Relaxed structures: YBa2Cu3O7

In YBa2Cu3O7, every Y atom was replaced by Sc or La. Each began in the structure of YBa2Cu3O7, and the atoms and the lattice relaxed within its symmetry.

ScBa2Cu3O7 (Pmmm), relaxed in PBEsol (GPAW):
{"group": "Pmmm", "cell": {"a": 3.74, "b": 3.838, "c": 11.44}, "sites": [["Ba", "2t", 0.5, 0.5, 0.1846], ["Cu", "1a", 0, 0, 0], ["Cu", "2q", 0, 0, 0.3589], ["O", "1e", 0, 0.5, 0], ["O", "2q", 0, 0, 0.1641], ["O", "2r", 0, 0.5, 0.3866], ["O", "2s", 0.5, 0, 0.3878], ["Sc", "1h", 0.5, 0.5, 0.5]]}

LaBa2Cu3O7 (Pmmm), relaxed in PBEsol (GPAW):
{"group": "Pmmm", "cell": {"a": 3.866, "b": 3.926, "c": 11.669}, "sites": [["Ba", "2t", 0.5, 0.5, 0.179], ["Cu", "1a", 0, 0, 0], ["Cu", "2q", 0, 0, 0.3422], ["La", "1h", 0.5, 0.5, 0.5], ["O", "1e", 0, 0.5, 0], ["O", "2q", 0, 0, 0.1594], ["O", "2r", 0, 0.5, 0.3659], ["O", "2s", 0.5, 0, 0.367]]}
